Y3RhPd2Sn3 (P-62m)

The starting structure is a calculated one from the Open Quantum Materials Database.

How was it computed?
The geometry is from r2SCAN (our DFT code, 500 eV cutoff) under symmetry constraints. Single-point runs followed with the hybrid HSE06 (our DFT code). Values from PBEsol (our DFT code) and the machine-learned potential PET-OMat-S follow a separate relaxation.

Computing times, on virtual CPUs of a shared AMD EPYC server
Method | k-points | One run
r2SCAN (our DFT code) | 5×5×8 | 65 s on 1 CPU
r2SCAN (VASP) | 5×5×8 | not given
PBEsol (our DFT code) | 5×5×8 | 35 s on 1 CPU
r2SCAN+SOC (our DFT code) | 5×5×8 | 3.4 min on 2 CPUs
mBEEF (VASP) | 5×5×8 | not given
HSE06 (our DFT code) | 5×5×8 | 74 s on 8 CPUs
PET-OMat-S | n/a | under 1 s on 1 CPU
One run is the wall time to compute the 9-atom cell from scratch, at fixed geometry with those k-points, plus any analysis of its bands, orbitals and charges, which differs between methods.

HSE06 tends to make a metal's bands too wide and its moments too large, so a GGA is often nearer to measurement. The density of states is a broadened average over interpolated bands, and can be 20% or more from the value at the Fermi level itself.

Where are the atoms?
data_Y3RhPd2Sn3
_symmetry_space_group_name_H-M 'P-62m'
_symmetry_Int_Tables_number 189
_cell_length_a 7.567
_cell_length_b 7.567
_cell_length_c 3.891
_cell_angle_alpha 90
_cell_angle_beta 90
_cell_angle_gamma 120
loop_
_atom_site_label
_atom_site_fract_x
_atom_site_fract_y
_atom_site_fract_z
Y1 0 0.5974 0
Rh1 0 0 0
Pd1 0.3333 0.6667 0.5
Sn1 0 0.2572 0.5

What is known of its stability?
At 0 K, PET-OMat-S finds no imaginary vibration in a supercell of 18 atoms.

What does the calculation predict?
Property | Method and value
Formation energy (eV/atom) | r2SCAN gives −1.011, PBEsol gives −0.999, PET-OMat-S gives −0.949
Volume per atom (Å³) | r2SCAN gives 21.44, PBEsol gives 20.85, PET-OMat-S gives 21.68
Bulk modulus (GPa) | PET-OMat-S gives 96
Density of states at E_F (states/eV per atom) | r2SCAN gives 0.42, HSE06 gives 0.35, PBEsol gives 0.44
Highest phonon at Γ (cm⁻¹) | PBEsol gives 198, PET-OMat-S gives 181

It has no band gap in r2SCAN. It has none in HSE06 either.